Hexagonal Zr5CoSb3 from first principles

The starting structure is Materials Project mp-1207404.

Method
VASP relaxed the atoms and the lattice in PBE, with PBE PAW potentials (Co, Zr_sv, Sb), a 520 eV cutoff, Gaussian smearing of 0.1 eV and 4×4×5 k-points along the computed cell's own vectors. The spins are collinear and spin–orbit coupling is left out, so no moment has an orbital part. An atom's moment is the part within a sphere round it, so the atoms' moments needn't add up to the cell's.

Computing times, on virtual CPUs of a shared server
Method | k-points | Work | Runs | Total CPU time
PBE (VASP) | 4×4×5 | 1 cell of 18 atoms, relaxed | 3 | 2.2 h
A total includes any relaxation, mostly from another method's geometry, and further runs for band edges, spin states, other properties or references, whose cells and meshes can differ.

The PBE formation energy is against the pure elements, each relaxed by the same method, and has no fitted corrections. In a test on known compounds, such values lay typically 0.05 eV per atom from measured enthalpies, and over 0.18 in one case of ten. It doesn't show whether the crystal is stable against other compounds.

Structure
The crystal is hexagonal (P63/mcm). Its 18-atom cell in JSON:
{"lattice_angstrom": [[8.6369, 0.0, 0.0], [-4.3184, 7.4797, 0.0], [0.0, 0.0, 5.7957]], "species": ["Co", "Co", "Zr", "Zr", "Zr", "Zr", "Zr", "Zr", "Zr", "Zr", "Zr", "Zr", "Sb", "Sb", "Sb", "Sb", "Sb", "Sb"], "fractional": [[0.0, 0.0, 0.0], [0.0, 0.0, 0.5], [0.2504, 0.0, 0.25], [0.7496, 0.0, 0.75], [0.0, 0.2504, 0.25], [0.0, 0.7496, 0.75], [0.7496, 0.7496, 0.25], [0.2504, 0.2504, 0.75], [0.3333, 0.6667, 0.0], [0.6667, 0.3333, 0.0], [0.6667, 0.3333, 0.5], [0.3333, 0.6667, 0.5], [0.6084, 0.0, 0.25], [0.3916, 0.0, 0.75], [0.0, 0.6084, 0.25], [0.0, 0.3916, 0.75], [0.3916, 0.3916, 0.25], [0.6084, 0.6084, 0.75]]}

Spin moments in μB, in the same order of atoms:
PBE: 0.00 0.00 0.00 0.00 0.00 0.00 0.00 0.00 0.00 0.00 0.00 0.00 0.00 0.00 0.00 0.00 0.00 0.00

Results
Property | Method and value
Net spin moment of the 18-atom cell | PBE gives 0.00 μB
Formation energy | PBE gives −0.679 eV/atom
Volume | PBE gives 20.80 Å³ per atom

In PBE the state given has no atom with a moment of 0.1 μB or more, and no gap or one of under 0.1 eV. Its spins started with sizes of 2.5 μB on Co. The crystal was first relaxed from a start with parallel spins, and one other pattern of signs was then tried at that geometry. That ended with much the same moments as the first. An order that wasn't tried may lie lower. The relaxation kept the symmetry of the atoms and their starting spins. Any distortions of under 0.02 Å were then averaged out.